Pb2PTaO6 (Amm2)

Pb2PTaO6 was built from Pb2SbTaO6 (Amm2; itself made from PbZrO3 by substitution) by replacing Sb by Bi, then replacing Bi by P.

We optimised the atoms and lattice with plane-wave PBEsol in VASP, keeping the symmetry. We then ran the hybrid HSE06@PBE (GPAW) and r2SCAN (VASP) on the result. For comparison we relaxed it with the machine-learned potential MACE-MPA-0.

Computing times, on virtual CPUs of a shared server
Method | k-points | One run
PBEsol (VASP) | 3×6×6 | not given
r2SCAN (VASP) | 3×6×6 | not given
HSE06@PBE (GPAW) | 2×3×3 | 2.8 min on 2 CPUs
MACE-MPA-0 | n/a | under 1 s on 1 CPU
One run is the wall time to compute the 10-atom cell from scratch, at fixed geometry with those k-points, plus any analysis of its bands, orbitals and charges, which differs between methods.

A machine-learned potential finds that this structure, once disturbed, distorts and gains at least 81 meV per atom. Spin-orbit coupling is left out of the properties listed below, though the crystal holds Pb. The formation energy's elemental references include orthorhombic P.

Orthorhombic, Amm2 (No. 38), with a = 8.161 Å, b = 5.758 Å, c = 6.032 Å
O 4d (0, 0.251, 0.276), 4c (0.233, 0, 0.551), 4e (1/2, 0.217, 0.354)
P 2b (1/2, 0, 0.512)
Ta 2a (0, 0, 0.477)
Pb 4c (0.274, 0, 0.932)

Ta has 6 O at 1.89 to 2.30 Å; Pb has 3 O at 2.32 to 2.51 Å.

Property | Method and value
Band gap (eV) | PBEsol gives 1.23, HSE06@PBE gives 2.16, r2SCAN gives 1.60
Formation energy (eV/atom) | PBEsol gives −1.881, MACE-MPA-0 gives −1.986
Volume per atom (Å³) | PBEsol gives 14.17, MACE-MPA-0 gives 15.30
Harmonic-mean electron mass (m_e) | PBEsol gives 0.480, r2SCAN gives 0.483
Harmonic-mean hole mass (m_e) | PBEsol gives 0.87, r2SCAN gives 0.81
Highest TO phonon at Γ (cm⁻¹) | PBEsol gives 862, MACE-MPA-0 gives 867

In PBEsol the gap is indirect; the valence edge is mainly O p and P p; the conduction edge is mainly Pb p.

At 0 K, PBEsol finds it unstable, with imaginary vibration at the zone centre (down to 185i cm⁻¹).